Trigonal BaHfPd2Sb2 from first principles

BaHfPd2Sb2 was derived from BaZrPd2Sb2 (P-3m1) by replacing Zr by Hf.

We optimised the atoms and lattice with plane-wave r2SCAN in VASP, keeping the symmetry. We then ran the hybrid HSE06 (VASP) on the result. For comparison we relaxed it with PBEsol (VASP) and the machine-learned potential MACE-MPA-0.

Computing times, on virtual CPUs of a shared Intel Xeon server
Method | k-points | One run
r2SCAN (VASP) | 10×10×5 | not given
r2SCAN (GPAW) | 10×10×5 | 2.6 min on 8 CPUs
PBEsol (VASP) | 10×10×5 | not given
LAK (VASP) | 10×10×5 | not given
MS-PBEl (VASP) | 10×10×5 | not given
HSE06 (VASP) | 8×8×4 | not given
MACE-MPA-0 | n/a | under 1 s on 1 CPU
One run is the wall time to compute the 6-atom cell from scratch, at fixed geometry with those k-points, plus any analysis of its bands, orbitals and charges, which differs between methods. HSE06 (VASP) takes its exact exchange from every second k-point along each axis.

HSE06 tends to make a metal's bands too wide and its moments too large, so a GGA is often nearer to measurement. The density of states is a broadened average over interpolated bands, and can be 20% or more from the value at the Fermi level itself.

Property | Method and value
Formation energy (eV/atom) | r2SCAN gives −0.940, PBEsol gives −0.875, MACE-MPA-0 gives −0.843
Volume per atom (Å³) | r2SCAN gives 24.70, PBEsol gives 23.86, MACE-MPA-0 gives 25.09
Bulk modulus (GPa) | MACE-MPA-0 gives 61
Density of states at E_F (states/eV per atom) | r2SCAN gives 0.34, HSE06 gives 0.23, PBEsol gives 0.38

It has no band gap in r2SCAN, and the states at the Fermi level are mainly Hf d and Pd d. It has none in HSE06 either.

At 0 K, MACE-MPA-0 finds no imaginary vibration in a supercell of 48 atoms.

Trigonal, P-3m1 (No. 164), with a = 4.550 Å, c = 8.268 Å
Hf 1b (0, 0, 1/2)
Pd 2d (1/3, 2/3, 0.371)
Sb 2d (2/3, 1/3, 0.277)
Ba 1a (0, 0, 0)